Crystal record: LaRe3Si2 (P6/mmm)

This crystal was built from LaRu3Si2 (P6/mmm) by replacing Ru by Re.

Structure relaxed by PBEsol in the program VASP. Also run on that structure: r2SCAN (GPAW). Relaxed separately: the machine-learned potential SevenNet-l3i5.

Computing times, on virtual CPUs of a shared server
Method | k-points | One run
PBEsol (VASP) | 7×7×10 | not given
r2SCAN (GPAW) | 7×7×10 | 6.2 min on 4 CPUs
SevenNet-l3i5 | n/a | under 1 s on 1 CPU
One run is the wall time to compute the 6-atom cell from scratch, at fixed geometry with those k-points, plus any analysis of its bands, orbitals and charges, which differs between methods.

The density of states is a broadened average over interpolated bands, and can be 20% or more from the value at the Fermi level itself.

The crystal is hexagonal (P6/mmm). Its primitive cell in fractional coordinates:
a, b, c = 5.415, 5.415, 4.023 Å; α, β, γ = 90°, 90°, 120°
Si 0.3333 0.6667 0
Si 0.6667 0.3333 0
Re 0 0.5 0.5
Re 0.5 0.5 0.5
Re 0.5 0 0.5
La 0 0 0

At 0 K, SevenNet-l3i5 finds it unstable, with imaginary vibration in a supercell of 48 atoms (down to 59i cm⁻¹).

Property | PBEsol | SevenNet-l3i5 | r2SCAN
Formation energy (eV/atom) | −0.260 | −0.197 | n/a
Volume per atom (Å³) | 17.03 | 17.72 | n/a
Bulk modulus (GPa) | n/a | 208 | n/a
Density of states at E_F (states/eV per atom) | 0.77 | n/a | 0.67

It has no band gap in PBEsol, and the states at the Fermi level are mainly Re d.